Relaxed structures: Ba2LaCu2TaO8

In Ba2LaCu2TaO8, one Cu atom in 4 was replaced by Ga, Ag or In. All runs used one cell of 28 atoms, in which the atoms and the lattice relaxed.

Ba2LaCu2TaO8 (P4/mmm), relaxed in LAK (VASP):
{"group": "P4/mmm", "cell": {"a": 4.008, "c": 12.289}, "sites": [["Ba", "2g", 0, 0, 0.194], ["Cu", "2h", 0.5, 0.5, 0.3558], ["La", "1b", 0, 0, 0.5], ["O", "2f", 0, 0.5, 0], ["O", "2h", 0.5, 0.5, 0.1607], ["O", "4i", 0, 0.5, 0.3709], ["Ta", "1c", 0.5, 0.5, 0]]}

Ga substituting for Cu in Ba2LaCu2TaO8 (P4/mmm), 1 in 4, relaxed in PBEsol (VASP):
28
Lattice="-3.9755 -3.9755 0 3.9755 -3.9755 0 0 3.9755 11.8916" pbc="T T T"
Ta 1.988 -1.988 -0.001
O -1.988 -1.988 1.901
O 1.988 -1.988 1.895
Ba 0 -3.976 2.391
Ba 0 0 2.391
Cu -1.988 -1.988 4.282
Cu 1.988 -1.988 4.333
O -0.003 -5.963 4.402
O -1.988 -3.978 4.402
O 1.988 -3.973 4.402
O 0.003 -1.988 4.402
La 0 -3.976 5.947
La 0 0 5.947
O -0.065 -1.988 7.51
O -1.988 -0.065 7.51
O 1.988 0.065 7.51
O 0.065 1.988 7.51
Cu 1.988 -1.988 7.716
Ga -1.988 -1.988 7.858
Ba 0 -3.976 9.594
Ba 0 0 9.594
O -1.988 -1.988 9.8
O 1.988 -1.988 9.887
O -0.009 -1.988 11.808
O -1.988 -0.009 11.808
O 1.988 0.009 11.808
O 0.009 1.988 11.808
Ta 1.988 -1.988 11.851

Ag substituting for Cu in Ba2LaCu2TaO8 (P4/mmm), 1 in 4, relaxed in PBEsol (VASP):
28
Lattice="-3.988 -3.988 0 3.988 -3.988 0 0 3.988 11.9495" pbc="T T T"
O -0.001 -5.982 0.037
O -1.994 -3.989 0.037
O 1.994 -3.987 0.037
Ta -1.994 -1.994 0.03
O 0.001 -1.994 0.037
Ta 1.994 -1.994 0.04
O -1.994 -1.994 2.001
O 1.994 -1.994 1.998
Ba 0 -3.988 2.333
Ba 0 0 2.333
Cu -1.994 -1.994 4.235
Cu 1.994 -1.994 4.237
O -0.001 -5.982 4.414
O -1.994 -3.989 4.414
O 1.994 -3.987 4.414
O 0.001 -1.994 4.414
La 0 -3.988 5.929
La 0 0 5.929
O 0.107 -1.994 7.503
O 1.994 -0.107 7.503
O -1.994 0.107 7.503
O -0.107 1.994 7.503
Ag -1.994 -1.994 7.607
Cu 1.994 -1.994 7.638
Ba 0 -3.988 9.63
Ba 0 0 9.63
O -1.994 -1.994 10.031
O 1.994 -1.994 10.03

In substituting for Cu in Ba2LaCu2TaO8 (P4/mmm), 1 in 4, relaxed in PBEsol (VASP):
28
Lattice="-4.0119 -4.0119 0 4.0119 -4.0119 0 0 4.0119 11.9288" pbc="T T T"
Ta 2.006 -2.006 0.043
O -2.006 -2.006 1.94
O 2.006 -2.006 1.942
Ba 0 -4.012 2.379
Ba 0 0 2.379
Cu -2.006 -2.006 4.289
Cu 2.006 -2.006 4.318
O -0.002 -6.018 4.406
O -2.006 -4.014 4.406
O 2.006 -4.01 4.406
O 0.002 -2.006 4.406
La 0 -4.012 5.89
La 0 0 5.89
O 0.056 -2.006 7.498
O 2.006 -0.056 7.498
O -2.006 0.056 7.498
O -0.056 2.006 7.498
Cu 2.006 -2.006 7.653
In -2.006 -2.006 7.779
Ba 0 -4.012 9.673
Ba 0 0 9.673
O -2.006 -2.006 9.918
O 2.006 -2.006 9.973
O -0.009 -2.006 11.894
O -2.006 -0.009 11.894
O 2.006 0.009 11.894
Ta -2.006 2.006 11.927
O 0.009 2.006 11.894

In substituting for Cu in Ba2LaCu2TaO8 (P4/mmm), 1 in 4, relaxed in LAK (VASP):
28
Lattice="-4.0692 -4.0692 0 4.0692 -4.0692 0 0 4.0692 12.2889" pbc="T T T"
Ta 2.035 -2.035 0.037
O -2.035 -2.035 1.928
O 2.035 -2.035 1.926
Ba 0 -4.069 2.465
Ba 0 0 2.465
Cu -2.035 -2.035 4.436
O -0.001 -6.104 4.549
O -2.035 -4.071 4.549
O 2.035 -4.068 4.549
O 0.001 -2.035 4.549
Cu 2.035 -2.035 4.453
La 0 -4.069 6.081
La 0 0 6.081
O 0.037 -2.035 7.714
O -2.035 0.037 7.714
O 2.035 -0.037 7.714
O -0.037 2.035 7.714
Cu 2.035 -2.035 7.888
In -2.035 -2.035 8.074
Ba 0 -4.069 9.979
Ba 0 0 9.979
O -2.035 -2.035 10.23
O 2.035 -2.035 10.32
O -0.012 -2.035 12.237
O -2.035 -0.012 12.237
O 2.035 0.012 12.237
O 0.012 2.035 12.237
Ta 2.035 -2.035 12.278
